Relaxed structures: LaNbO4

In LaNbO4, one Nb atom in 4 was replaced by V, Cd or Pb. All runs used one cell of 24 atoms, in which the atoms and the lattice relaxed.

LaNbO4 (C2/c), relaxed in PBEsol:
{"group": "C2/c", "cell": {"a": 7.549, "b": 11.495, "c": 5.344, "beta": 134.38}, "sites": [["La", "4e", 0, 0.1257, 0.25], ["Nb", "4e", 0, 0.3785, 0.75], ["O", "8f", 0.1608, 0.2889, 0.6682], ["O", "8f", 0.2433, 0.4631, 0.1613]]}

V substituting for Nb in LaNbO4 (C2/c), 1 in 4, relaxed in PBEsol:
24
Lattice="-0.1365 -5.7904 -3.7715 -0.1365 5.7904 -3.7715 7.526 0 -0.2448" pbc="T T T"
O 4.853 -0.488 -7.092
La 6.346 1.43 -6.814
O 0.314 -0.488 -6.292
O 2.924 0.523 -5.277
O 6.069 3.315 -5.254
O 2.27 -2.378 -5.195
La 4.498 -1.45 -4.874
Nb 4.567 4.355 -4.856
Nb 0.736 -1.436 -4.757
La 0.805 4.341 -4.738
O 6.761 -2.476 -4.603
O 6.118 0.414 -4.567
O 3.033 3.412 -4.418
O 4.125 -3.381 -3.259
O 1.154 -0.438 -3.226
O 0.474 2.431 -3.176
Nb 6.483 1.421 -3.043
V 2.72 -4.33 -2.92
La 2.72 1.468 -2.92
O 4.966 2.431 -2.665
O 1.315 -3.381 -2.582
O 4.286 -0.438 -2.615
O 6.848 0.414 -1.519
O 2.516 0.523 -0.564

Cd substituting for Nb in LaNbO4 (C2/c), 1 in 4, spin-polarized, relaxed in PBEsol:
24
Lattice="-0.1363 -5.8134 -3.8506 -0.1363 5.8134 -3.8506 7.4826 0 -0.2498" pbc="T T T"
O 4.74 -0.518 -7.254
La 6.309 1.451 -6.957
Cd 2.567 1.36 -6.832
O 0.395 -0.518 -6.411
O 5.787 3.428 -5.415
O 2.37 -2.539 -5.192
La 4.596 -1.458 -4.961
O 2.68 0.108 -5.04
Nb 1.018 -1.301 -4.839
O 6.025 0.497 -4.743
O 6.967 -2.386 -4.649
O 2.901 3.275 -4.622
O 0.392 2.428 -3.307
O 4.411 -3.122 -3.208
O 0.959 -0.31 -3.203
Nb 6.445 1.337 -3.107
La 2.704 1.423 -2.982
O 0.997 -3.122 -2.755
O 4.449 -0.31 -2.76
O 5.015 2.428 -2.657
O 6.865 0.497 -1.47
Nb 4.39 -1.301 -1.124
La 0.812 -1.458 -1.002
O 2.727 0.108 -0.924

Pb substituting for Nb in LaNbO4 (C2/c), 1 in 4, spin-polarized, relaxed in PBEsol:
24
Lattice="-0.2295 -5.738 -3.927 -0.2295 5.738 -3.927 7.4206 0 -0.0664" pbc="T T T"
O 4.403 -0.405 -7.225
Pb 2.381 1.238 -6.897
O 0.36 -0.405 -6.569
O 5.766 3.404 -5.273
O 2.084 -2.433 -5.23
O 2.572 0.247 -5.066
La 4.387 -1.476 -4.978
Nb 0.697 -1.241 -4.89
La 0.605 4.262 -4.889
O 6.647 -2.334 -4.661
O 6.015 0.417 -4.708
O 2.908 3.305 -4.637
O 4.204 -3.206 -3.322
O 0.326 2.35 -3.3
O 0.832 -0.361 -3.194
La 6.321 -4.229 -3.003
Nb 6.321 1.214 -3.003
La 2.611 1.448 -2.97
O 4.39 -0.361 -2.746
O 1.017 -3.206 -2.618
O 4.895 2.35 -2.64
O 6.627 0.417 -1.299
Nb 4.524 -1.241 -1.05
O 2.649 0.247 -0.875
